Computed properties of Hf6InGaN (F-43m)

This crystal was modelled from Hf6In2N (Fm-3m) by replacing 50% of the In by Ga in an ordered pattern.

Method
The geometry is from r2SCAN (VASP, 520 eV cutoff) under symmetry constraints. Single-point runs followed with the hybrid HSE06 (VASP). Values from PBEsol (VASP) and the machine-learned potential PET-OMat-S follow a separate relaxation.

Computing times, on virtual CPUs of a shared Intel Xeon server
Method | k-points | One run
r2SCAN (VASP) | 6×6×6 | 1.9 min on 2 CPUs
PBEsol (VASP) | 6×6×6 | 2.1 min on 1 CPU
rMS-RPBEl (VASP) | 6×6×6 | 2.4 min on 2 CPUs
SCAN (VASP) | 6×6×6 | 2.9 min on 8 CPUs
HSE06 (VASP) | 6×6×6 | 25 min on 16 CPUs
PET-OMat-S | n/a | under 1 s on 1 CPU
One run is the wall time to compute the 9-atom cell from scratch, at fixed geometry with those k-points, plus any analysis of its bands, orbitals and charges, which differs between methods. HSE06 (VASP) takes its exact exchange from every second k-point along each axis.

r2SCAN: This metal's shear constants change too much with the k-mesh or smearing to give. HSE06 tends to make a metal's bands too wide and its moments too large, so a GGA is often nearer to measurement. The density of states is a broadened average over interpolated bands, and can be 20% or more from the value at the Fermi level itself.

Structure
data_Hf6InGaN
_symmetry_space_group_name_H-M 'F-43m'
_symmetry_Int_Tables_number 216
_cell_length_a 8.779
_cell_length_b 8.779
_cell_length_c 8.779
_cell_angle_alpha 90
_cell_angle_beta 90
_cell_angle_gamma 90
loop_
_atom_site_label
_atom_site_fract_x
_atom_site_fract_y
_atom_site_fract_z
N1 0 0 0
Ga1 0.25 0.25 0.75
In1 0.25 0.25 0.25
Hf1 0 0 0.2552

Properties
Property | r2SCAN | HSE06 | PBEsol | PET-OMat-S
Formation energy (eV/atom) | −0.581 | n/a | −0.590 | −0.535
Volume per atom (Å³) | 18.80 | n/a | 18.42 | 19.08
Bulk modulus (GPa) | 139 | n/a | 140 | 128
Density of states within 0.4 eV of E_F (states/eV per atom) | 0.73 | 0.59 | 0.77 | n/a
Shear modulus (GPa) | n/a | n/a | 46 | 41
Debye temperature from elasticity (K) | n/a | n/a | 241 | 229

It has no band gap in r2SCAN, and the states at the Fermi level are mainly Hf d. It has none in HSE06 either.

Stability
At 0 K, PBEsol finds no imaginary vibration at the zone centre. Its r2SCAN energy of mixing from Hf6In2N and Hf6Ga2N in the Fm-3m structure is +8 meV/atom.